Relaxed structures: Ta2Co

In Ta2Co, one Co atom in 8 was replaced by Fe, Ni or Ir. All runs used one cell of 24 atoms, in which the atoms and the lattice relaxed.

Fe substituting for Co in Ta2Co (I4/mcm), 1 in 8, relaxed in r2SCAN:
{"group": "I422", "cell": {"a": 8.586, "c": 9.97}, "sites": [["Co", "2b", 0, 0, 0.5], ["Co", "4c", 0, 0.5, 0], ["Co", "4d", 0, 0.5, 0.25], ["Co", "4e", 0, 0, 0.2516], ["Fe", "2a", 0, 0, 0], ["Ta", "16k", 0.0879, 0.2491, 0.8748], ["Ta", "16k", 0.0886, 0.2502, 0.3753]]}

Fe substituting for Co in Ta2Co (I4/mcm), 1 in 8, relaxed in PBEsol:
{"group": "I422", "cell": {"a": 8.561, "c": 9.875}, "sites": [["Co", "2b", 0, 0, 0.5], ["Co", "4c", 0, 0.5, 0], ["Co", "4d", 0, 0.5, 0.25], ["Co", "4e", 0, 0, 0.2512], ["Fe", "2a", 0, 0, 0], ["Ta", "16k", 0.0885, 0.2494, 0.8749], ["Ta", "16k", 0.0889, 0.2501, 0.3752]]}

Fe substituting for Co in Ta2Co (I4/mcm), 1 in 8, relaxed in HSE06:
{"group": "I422", "cell": {"a": 8.531, "c": 10.059}, "sites": [["Co", "2b", 0, 0, 0.5], ["Co", "4c", 0, 0.5, 0], ["Co", "4d", 0, 0.5, 0.25], ["Co", "4e", 0, 0, 0.2525], ["Fe", "2a", 0, 0, 0], ["Ta", "16k", 0.0877, 0.2482, 0.875], ["Ta", "16k", 0.0879, 0.2506, 0.3753]]}

Ni substituting for Co in Ta2Co (I4/mcm), 1 in 8, relaxed in r2SCAN:
{"group": "I422", "cell": {"a": 8.617, "c": 9.898}, "sites": [["Co", "2b", 0, 0, 0.5], ["Co", "4c", 0, 0.5, 0], ["Co", "4d", 0, 0.5, 0.25], ["Co", "4e", 0, 0, 0.2488], ["Ni", "2a", 0, 0, 0], ["Ta", "16k", 0.0888, 0.2495, 0.3748], ["Ta", "16k", 0.089, 0.2519, 0.8749]]}

Ni substituting for Co in Ta2Co (I4/mcm), 1 in 8, relaxed in PBEsol:
{"group": "I422", "cell": {"a": 8.588, "c": 9.813}, "sites": [["Co", "2b", 0, 0, 0.5], ["Co", "4c", 0, 0.5, 0], ["Co", "4d", 0, 0.5, 0.25], ["Co", "4e", 0, 0, 0.2492], ["Ni", "2a", 0, 0, 0], ["Ta", "16k", 0.0893, 0.2496, 0.3749], ["Ta", "16k", 0.0894, 0.2516, 0.8748]]}

Ni substituting for Co in Ta2Co (I4/mcm), 1 in 8, relaxed in HSE06:
{"group": "I422", "cell": {"a": 8.575, "c": 9.959}, "sites": [["Co", "2b", 0, 0, 0.5], ["Co", "4c", 0, 0.5, 0], ["Co", "4d", 0, 0.5, 0.25], ["Co", "4e", 0, 0, 0.2486], ["Ni", "2a", 0, 0, 0], ["Ta", "16k", 0.0882, 0.2489, 0.3745], ["Ta", "16k", 0.0885, 0.253, 0.875]]}

Ir substituting for Co in Ta2Co (I4/mcm), 1 in 8, relaxed in r2SCAN:
{"group": "I422", "cell": {"a": 8.65, "c": 9.983}, "sites": [["Co", "2b", 0, 0, 0.5], ["Co", "4c", 0, 0.5, 0], ["Co", "4d", 0, 0.5, 0.25], ["Co", "4e", 0, 0, 0.2534], ["Ir", "2a", 0, 0, 0], ["Ta", "16k", 0.0885, 0.2482, 0.3746], ["Ta", "16k", 0.0898, 0.2565, 0.8726]]}

Ir substituting for Co in Ta2Co (I4/mcm), 1 in 8, relaxed in PBEsol:
{"group": "I422", "cell": {"a": 8.62, "c": 9.898}, "sites": [["Co", "2b", 0, 0, 0.5], ["Co", "4c", 0, 0.5, 0], ["Co", "4d", 0, 0.5, 0.25], ["Co", "4e", 0, 0, 0.2534], ["Ir", "2a", 0, 0, 0], ["Ta", "16k", 0.0888, 0.2485, 0.3746], ["Ta", "16k", 0.0906, 0.2562, 0.8726]]}

Ir substituting for Co in Ta2Co (I4/mcm), 1 in 8, relaxed in HSE06:
{"group": "I422", "cell": {"a": 8.605, "c": 10.05}, "sites": [["Co", "2b", 0, 0, 0.5], ["Co", "4c", 0, 0.5, 0], ["Co", "4d", 0, 0.5, 0.25], ["Co", "4e", 0, 0, 0.2532], ["Ir", "2a", 0, 0, 0], ["Ta", "16k", 0.0877, 0.2474, 0.3741], ["Ta", "16k", 0.0893, 0.2572, 0.8731]]}

Ir substituting for Co in Ta2Co (I4/mcm), 1 in 8, relaxed in HSEsol:
{"group": "I422", "cell": {"a": 8.546, "c": 9.968}, "sites": [["Co", "2b", 0, 0, 0.5], ["Co", "4c", 0, 0.5, 0], ["Co", "4d", 0, 0.5, 0.25], ["Co", "4e", 0, 0, 0.2532], ["Ir", "2a", 0, 0, 0], ["Ta", "16k", 0.0879, 0.2475, 0.3742], ["Ta", "16k", 0.0895, 0.2572, 0.873]]}
